Crystal record: BiAsSe3 (R3m)

The starting structure is a calculated one, made by putting other elements into a structure from the Materials Project or the Crystallography Open Database and relaxing it with the learned potential PET-OMat.

How was it computed?
Structure relaxed by r2SCAN+D3(BJ) in our DFT code. Relaxed separately: the hybrid HSE06+D3(BJ) (our DFT code) and rVV10 (our DFT code).

Computing times, on virtual CPUs of a shared AMD EPYC server
Method | k-points | One run
r2SCAN+D3(BJ) (our DFT code) | 7×7×7 | 65 s on 1 CPU
r2SCAN+D3(BJ) (VASP) | 7×7×7 | not given
rVV10 (our DFT code) | 7×7×7 | 43 s on 1 CPU
TASK (VASP) | 7×7×7 | not given
r2SCAN+rVV10 (VASP) | 7×7×7 | not given
HSE06+D3(BJ) (our DFT code) | 4×4×4 | 2 min on 1 CPU
sX-LDA (VASP) | 4×4×4 | not given
One run is the wall time to compute the 5-atom cell from scratch, at fixed geometry with those k-points, plus any analysis of its bands, orbitals and charges, which differs between methods. Semilocal runs correct the energies, forces and stresses of HSE06+D3(BJ) (our DFT code) and sX-LDA (VASP) for a coarse k-mesh, and a single run's time leaves them out.

Spin-orbit coupling is left out of the properties listed below, though the crystal holds Bi. HSE06+D3(BJ) (our DFT code): In tests on layered crystals, this functional made a layer's own lattice about 1% too small, and put the layers about 3% too close. The HSE06+D3(BJ) k-mesh is coarse, which can put its gap about 0.05 eV off.

Where are the atoms?
The crystal is trigonal (R3m). Its primitive cell in extended XYZ format, in Å:
5
Lattice="-3.9507 0 0 1.9754 -3.4214 0 1.9754 1.1405 9.5547" pbc="T T T"
As 0 -2.281 3.6
Se 1.975 -1.14 7.79
Se -1.975 -1.14 1.91
Se 0 0 4.96
Bi 0 -2.281 9.453

Bi has 6 Se at 2.82 to 3.04 Å; As has 6 Se at 2.66 to 2.84 Å.

What does the calculation predict?
Property | Method and value
Band gap (eV) | r2SCAN+D3(BJ) gives 0.58, HSE06+D3(BJ) gives 0.55, rVV10 gives 0.25
Formation energy (eV/atom) | r2SCAN+D3(BJ) gives −0.231, HSE06+D3(BJ) gives −0.224, rVV10 gives −0.218
Volume per atom (Å³) | r2SCAN+D3(BJ) gives 25.83, HSE06+D3(BJ) gives 24.27, rVV10 gives 26.92
Bulk modulus (GPa) | rVV10 gives 41
Harmonic-mean electron mass (m_e) | r2SCAN+D3(BJ) gives 0.215, HSE06+D3(BJ) gives 0.208
Harmonic-mean hole mass (m_e) | r2SCAN+D3(BJ) gives 0.72, HSE06+D3(BJ) gives 0.26

In r2SCAN+D3(BJ) the gap is direct; the valence edge is mainly Se p. TASK in the program VASP disagrees on the band gap, giving 0.89 eV.

What is known of its stability?
At 0 K, r2SCAN+D3(BJ) finds no imaginary vibration at the zone centre.